Relaxed structures: HfO2

Films of HfO2 with (100) faces were cut to different thicknesses. Each has the bulk's composition, and bare surfaces. The in-plane lattice was held at the bulk's, and all atoms relaxed.

The (100) surface of HfO2 (P42/mnm), 4.9 Å film, relaxed in PBE (GPAW):
6
Lattice="4.8846 0 0 0 3.2407 0 0 0 17.3226" pbc="T T F"
O 4.047 0 6.49
Hf 4.667 1.62 7.471
O 1.056 0 8.262
O 3.498 1.62 9.06
Hf 2.224 0 9.852
O 1.605 1.62 10.832

The (100) surface of HfO2 (P42/mnm), 7.3 Å film, relaxed in PBE (GPAW):
9
Lattice="4.8846 0 0 0 3.2407 0 0 0 19.7524" pbc="T T F"
O 4.195 0 6.444
Hf 4.783 1.62 7.454
O 1.104 0 8.305
O 3.451 1.62 8.964
Hf 2.442 0 9.876
O 1.434 1.62 10.788
O 3.781 0 11.448
Hf 0.101 1.62 12.299
O 0.69 0 13.308

The (100) surface of HfO2 (P42/mnm), 9.7 Å film, relaxed in PBE (GPAW):
12
Lattice="4.8846 0 0 0 3.2407 0 0 0 22.1821" pbc="T T F"
O 4.142 0 6.432
Hf 4.718 1.62 7.443
O 1.053 0 8.294
O 3.396 1.62 8.945
Hf 2.345 0 9.861
O 1.444 1.62 10.809
O 3.886 0 11.373
Hf 4.787 1.62 12.321
O 0.953 0 13.237
O 3.495 1.62 13.888
Hf 2.275 0 14.739
O 1.699 1.62 15.75

The (100) surface of HfO2 (P42/mnm), 12.1 Å film, relaxed in PBE (GPAW):
15
Lattice="4.8846 0 0 0 3.2407 0 0 0 24.6119" pbc="T T F"
O 4.204 0 6.424
Hf 4.779 1.62 7.437
O 1.109 0 8.291
O 3.447 1.62 8.935
Hf 2.414 0 9.856
O 1.487 1.62 10.799
O 3.936 0 11.358
Hf 0 1.62 12.306
O 0.949 0 13.254
O 3.398 1.62 13.813
Hf 2.47 0 14.756
O 1.437 1.62 15.677
O 3.775 0 16.321
Hf 0.106 1.62 17.175
O 0.68 0 18.188
